Relaxed structures: BeSe

Biaxial strain was applied to BeSe in the (110) plane. Positive strain is tensile. The atoms and the rest of the lattice relaxed, so that the only stress is the imposed one.

BeSe (F-43m), -1.6% biaxial strain in the (110) plane, relaxed in r2SCAN (VASP):
{"group": "Imm2", "cell": {"a": 3.595, "b": 3.683, "c": 5.084}, "sites": [["Be", "2a", 0, 0, 0.9986], ["Se", "2b", 0, 0.5, 0.7514]]}

BeSe (F-43m), -0.8% biaxial strain in the (110) plane, relaxed in r2SCAN (VASP):
{"group": "Imm2", "cell": {"a": 3.625, "b": 3.668, "c": 5.126}, "sites": [["Be", "2a", 0, 0, 0.9994], ["Se", "2b", 0, 0.5, 0.7506]]}

BeSe (F-43m), -0.8% biaxial strain in the (110) plane, relaxed in PBEsol (Quantum ESPRESSO):
{"group": "Imm2", "cell": {"a": 3.598, "b": 3.642, "c": 5.088}, "sites": [["Be", "2a", 0, 0, 0.9992], ["Se", "2b", 0, 0.5, 0.7508]]}

BeSe (F-43m), -0.8% biaxial strain in the (110) plane, relaxed in LDA (GPAW):
{"group": "Imm2", "cell": {"a": 3.57, "b": 3.614, "c": 5.049}, "sites": [["Be", "2a", 0, 0, 0.9992], ["Se", "2b", 0, 0.5, 0.7508]]}

BeSe (F-43m), +0.8% biaxial strain in the (110) plane, relaxed in r2SCAN (VASP):
{"group": "Imm2", "cell": {"a": 3.641, "b": 3.683, "c": 5.209}, "sites": [["Be", "2a", 0, 0, 0.9994], ["Se", "2b", 0, 0.5, 0.7506]]}

BeSe (F-43m), +0.8% biaxial strain in the (110) plane, relaxed in PBEsol (Quantum ESPRESSO):
{"group": "Imm2", "cell": {"a": 3.613, "b": 3.656, "c": 5.17}, "sites": [["Be", "2a", 0, 0, 0.0007], ["Se", "2b", 0, 0.5, 0.2493]]}

BeSe (F-43m), +0.8% biaxial strain in the (110) plane, relaxed in LDA (GPAW):
{"group": "Imm2", "cell": {"a": 3.585, "b": 3.628, "c": 5.13}, "sites": [["Be", "2a", 0, 0, 0.9993], ["Se", "2b", 0, 0.5, 0.7507]]}

BeSe (F-43m), +1.6% biaxial strain in the (110) plane, relaxed in r2SCAN (VASP):
{"group": "Imm2", "cell": {"a": 3.628, "b": 3.712, "c": 5.25}, "sites": [["Be", "2a", 0, 0, 0.999], ["Se", "2b", 0, 0.5, 0.751]]}

BeSe (F-43m), +1.6% biaxial strain in the (110) plane, relaxed in PBEsol (Quantum ESPRESSO):
{"group": "Imm2", "cell": {"a": 3.6, "b": 3.685, "c": 5.211}, "sites": [["Be", "2a", 0, 0, 0.9987], ["Se", "2b", 0, 0.5, 0.7513]]}

BeSe (F-43m), +1.6% biaxial strain in the (110) plane, relaxed in LDA (GPAW):
{"group": "Imm2", "cell": {"a": 3.572, "b": 3.656, "c": 5.171}, "sites": [["Be", "2a", 0, 0, 0.9987], ["Se", "2b", 0, 0.5, 0.7513]]}

BeSe (F-43m), +1.6% biaxial strain in the (110) plane, other dimensions held, relaxed in r2SCAN (VASP):
{"group": "Imm2", "cell": {"a": 3.654, "b": 3.712, "c": 5.25}, "sites": [["Be", "2a", 0, 0, 0.9993], ["Se", "2b", 0, 0.5, 0.7507]]}

BeSe (F-43m), +1.6% biaxial strain in the (110) plane, other dimensions held, relaxed in PBEsol (Quantum ESPRESSO):
{"group": "Imm2", "cell": {"a": 3.627, "b": 3.685, "c": 5.211}, "sites": [["Be", "2a", 0, 0, 0.9992], ["Se", "2b", 0, 0.5, 0.7508]]}

BeSe (F-43m), +1.6% biaxial strain in the (110) plane, other dimensions held, relaxed in LDA (GPAW):
{"group": "Imm2", "cell": {"a": 3.599, "b": 3.656, "c": 5.171}, "sites": [["Be", "2a", 0, 0, 0.9991], ["Se", "2b", 0, 0.5, 0.7509]]}
